Relaxed structures: Sr2Ca2Sb2O

In Sr2Ca2Sb2O, every Sb atom was replaced by As or Bi. Each began in the structure of Sr2Ca2Sb2O, and the atoms and the lattice relaxed within its symmetry.

Sr2Ca2As2O (Imm2), held on the lattice of Sr2Ca2Sb2O, relaxed in PBEsol:
{"group": "Imm2", "cell": {"a": 4.732, "b": 4.827, "c": 16.842}, "sites": [["As", "2a", 0, 0, 0.3702], ["As", "2a", 0, 0, 0.6376], ["Ca", "2a", 0, 0, 0.8408], ["Ca", "2b", 0, 0.5, 0.4939], ["O", "2a", 0, 0, 0.9784], ["Sr", "2a", 0, 0, 0.1862], ["Sr", "2b", 0, 0.5, 0.0033]]}
